Relaxed structures: SrCuAs

One point defect at a time was put into SrCuAs: Cu vacancy; Cu-on-As antisite. The perfect cell has 54 atoms. Its lattice was held, and the atoms relaxed.

SrCuAs (I41md), relaxed in r2SCAN+D3(BJ)-ATM:
{"group": "I4_1md", "cell": {"a": 4.253, "c": 14.581}, "sites": [["As", "4a", 0, 0, 0.3334], ["Cu", "4a", 0, 0, 0.1658], ["Sr", "4a", 0, 0, 0.7501]]}

A neutral Cu vacancy in SrCuAs (I41md), 54-atom cell, relaxed in r2SCAN:
{"group": "Imm2", "cell": {"a": 12.833, "b": 12.833, "c": 14.637}, "sites": [["As", "2a", 0, 0, 0.2545], ["As", "2b", 0, 0.5, 0.5], ["As", "4c", 0.1664, 0.5, 0.7506], ["As", "4c", 0.1754, 0, 0.9957], ["As", "4d", 0, 0.1675, 0.5023], ["As", "4d", 0, 0.3321, 0.2498], ["As", "8e", 0.1659, 0.3326, 0.0004], ["As", "8e", 0.1673, 0.1678, 0.7499], ["Cu", "2b", 0, 0.5, 0.3313], ["Cu", "4c", 0.164, 0.5, 0.5817], ["Cu", "4c", 0.1718, 0, 0.8306], ["Cu", "4d", 0, 0.166, 0.3342], ["Cu", "4d", 0, 0.3317, 0.0823], ["Cu", "8e", 0.1668, 0.333, 0.8326], ["Cu", "8e", 0.1676, 0.1683, 0.583], ["Sr", "2a", 0, 0, 0.6679], ["Sr", "2b", 0, 0.5, "11/12"], ["Sr", "4c", 0.1657, 0, 0.418], ["Sr", "4c", 0.1662, 0.5, 0.1665], ["Sr", "4d", 0, 0.1601, 0.9203], ["Sr", "4d", 0, 0.3339, 0.6673], ["Sr", "8e", 0.1637, 0.1599, 0.1646], ["Sr", "8e", 0.1655, 0.333, 0.416]]}

A neutral Cu vacancy in SrCuAs (I41md), 54-atom cell, relaxed in PBEsol:
{"group": "Imm2", "cell": {"a": 12.693, "b": 12.693, "c": 14.506}, "sites": [["As", "2a", 0, 0, 0.2533], ["As", "2b", 0, 0.5, 0.4999], ["As", "4c", 0.1663, 0.5, 0.7506], ["As", "4c", 0.1746, 0, 0.9961], ["As", "4d", 0, 0.1675, 0.5021], ["As", "4d", 0, 0.3321, 0.2497], ["As", "8e", 0.1659, 0.3327, 0.0003], ["As", "8e", 0.1673, 0.1678, 0.7499], ["Cu", "2b", 0, 0.5, 0.3313], ["Cu", "4c", 0.1642, 0.5, 0.582], ["Cu", "4c", 0.1718, 0, 0.8307], ["Cu", "4d", 0, 0.166, 0.3341], ["Cu", "4d", 0, 0.3319, 0.0824], ["Cu", "8e", 0.1668, 0.3331, 0.8326], ["Cu", "8e", 0.1675, 0.1683, 0.583], ["Sr", "2a", 0, 0, 0.6679], ["Sr", "2b", 0, 0.5, 0.9167], ["Sr", "4c", 0.1656, 0, 0.4179], ["Sr", "4c", 0.1662, 0.5, 0.1665], ["Sr", "4d", 0, 0.1604, 0.9203], ["Sr", "4d", 0, 0.334, 0.6674], ["Sr", "8e", 0.1638, 0.1602, 0.1647], ["Sr", "8e", 0.1654, 0.333, 0.416]]}

A neutral Cu vacancy in SrCuAs (I41md), 54-atom cell, relaxed in r2SCAN+D3(BJ)-ATM:
{"group": "Imm2", "cell": {"a": 12.758, "b": 12.758, "c": 14.581}, "sites": [["As", "2a", 0, 0, 0.2541], ["As", "2b", 0, 0.5, 0.4999], ["As", "4c", 0.1664, 0.5, 0.7506], ["As", "4c", 0.1746, 0, 0.996], ["As", "4d", 0, 0.1675, 0.5022], ["As", "4d", 0, 0.3322, 0.2498], ["As", "8e", 0.1659, 0.3327, 0.0004], ["As", "8e", 0.1673, 0.1678, 0.7499], ["Cu", "2b", 0, 0.5, 0.3313], ["Cu", "4c", 0.1642, 0.5, 0.5817], ["Cu", "4c", 0.1717, 0, 0.8307], ["Cu", "4d", 0, 0.1661, 0.3342], ["Cu", "4d", 0, 0.3319, 0.0823], ["Cu", "8e", 0.1668, 0.333, 0.8326], ["Cu", "8e", 0.1676, 0.1683, 0.5829], ["Sr", "2a", 0, 0, 0.668], ["Sr", "2b", 0, 0.5, 0.9166], ["Sr", "4c", 0.1658, 0, 0.418], ["Sr", "4c", 0.1662, 0.5, 0.1666], ["Sr", "4d", 0, 0.1602, 0.9204], ["Sr", "4d", 0, 0.3339, 0.6674], ["Sr", "8e", 0.1635, 0.16, 0.1646], ["Sr", "8e", 0.1655, 0.333, 0.416]]}

A neutral Cu-on-As antisite in SrCuAs (I41md), 54-atom cell, relaxed in r2SCAN:
{"group": "Imm2", "cell": {"a": 12.833, "b": 12.833, "c": 14.637}, "sites": [["As", "2b", 0, 0.5, 0.1681], ["As", "4c", 0.1675, 0, 0.6678], ["As", "4c", 0.1719, 0.5, 0.4164], ["As", "4d", 0, 0.167, 0.1665], ["As", "4d", 0, 0.3365, 0.9172], ["As", "8e", 0.1662, 0.1667, 0.4172], ["As", "8e", 0.1671, 0.3342, 0.6665], ["Cu", "2a", 0, 0, 0.7468], ["Cu", "2a", 0, 0, 0.9156], ["Cu", "2b", 0, 0.5, 0.0013], ["Cu", "4c", 0.1664, 0.5, 0.2496], ["Cu", "4c", 0.1666, 0, 0.4995], ["Cu", "4d", 0, 0.1697, 0.998], ["Cu", "4d", 0, 0.3363, 0.7488], ["Cu", "8e", 0.1662, 0.1663, 0.2491], ["Cu", "8e", 0.1681, 0.3338, 0.4987], ["Sr", "2a", 0, 0, 0.3342], ["Sr", "2b", 0, 0.5, 0.5833], ["Sr", "4c", 0.1642, 0, 0.0835], ["Sr", "4c", 0.1674, 0.5, 0.834], ["Sr", "4d", 0, 0.1678, 0.5841], ["Sr", "4d", 0, 0.3332, 0.3343], ["Sr", "8e", 0.1651, 0.1701, 0.8322], ["Sr", "8e", 0.1671, 0.3335, 0.0835]]}

A neutral Cu-on-As antisite in SrCuAs (I41md), 54-atom cell, relaxed in PBEsol:
{"group": "Imm2", "cell": {"a": 12.693, "b": 12.693, "c": 14.506}, "sites": [["As", "2b", 0, 0.5, 0.1679], ["As", "4c", 0.1675, 0, 0.6679], ["As", "4c", 0.1719, 0.5, 0.4162], ["As", "4d", 0, 0.1665, 0.1664], ["As", "4d", 0, 0.3357, 0.9168], ["As", "8e", 0.1662, 0.1667, 0.417], ["As", "8e", 0.167, 0.3342, 0.6664], ["Cu", "2a", 0, 0, 0.7461], ["Cu", "2a", 0, 0, 0.9162], ["Cu", "2b", 0, 0.5, 0.0014], ["Cu", "4c", 0.1661, 0, 0.4993], ["Cu", "4c", 0.1662, 0.5, 0.2494], ["Cu", "4d", 0, 0.1712, 0.9995], ["Cu", "4d", 0, 0.336, 0.7486], ["Cu", "8e", 0.1664, 0.1661, 0.2489], ["Cu", "8e", 0.1679, 0.3338, 0.4985], ["Sr", "2a", 0, 0, 0.3343], ["Sr", "2b", 0, 0.5, 0.5834], ["Sr", "4c", 0.1654, 0, 0.0839], ["Sr", "4c", 0.1676, 0.5, 0.8341], ["Sr", "4d", 0, 0.168, 0.5839], ["Sr", "4d", 0, 0.3333, 0.3344], ["Sr", "8e", 0.1655, 0.1699, 0.8322], ["Sr", "8e", 0.1677, 0.3336, 0.0837]]}

A neutral Cu-on-As antisite in SrCuAs (I41md), 54-atom cell, relaxed in r2SCAN+D3(BJ)-ATM:
{"group": "Imm2", "cell": {"a": 12.758, "b": 12.758, "c": 14.581}, "sites": [["As", "2b", 0, 0.5, 0.1681], ["As", "4c", 0.1676, 0, 0.6676], ["As", "4c", 0.172, 0.5, 0.4164], ["As", "4d", 0, 0.1673, 0.1667], ["As", "4d", 0, 0.3365, 0.9172], ["As", "8e", 0.1663, 0.1667, 0.4172], ["As", "8e", 0.1671, 0.3343, 0.6665], ["Cu", "2a", 0, 0, 0.7469], ["Cu", "2a", 0, 0, 0.9153], ["Cu", "2b", 0, 0.5, 0.0013], ["Cu", "4c", 0.1664, 0.5, 0.2497], ["Cu", "4c", 0.1668, 0, 0.4994], ["Cu", "4d", 0, 0.1694, 0.9979], ["Cu", "4d", 0, 0.3364, 0.7488], ["Cu", "8e", 0.1663, 0.1664, 0.2492], ["Cu", "8e", 0.1682, 0.3339, 0.4987], ["Sr", "2a", 0, 0, 0.3343], ["Sr", "2b", 0, 0.5, 0.5832], ["Sr", "4c", 0.1638, 0, 0.0833], ["Sr", "4c", 0.1674, 0.5, 0.8341], ["Sr", "4d", 0, 0.1678, 0.5841], ["Sr", "4d", 0, 0.3333, 0.3345], ["Sr", "8e", 0.1648, 0.1699, 0.8322], ["Sr", "8e", 0.167, 0.3335, 0.0834]]}
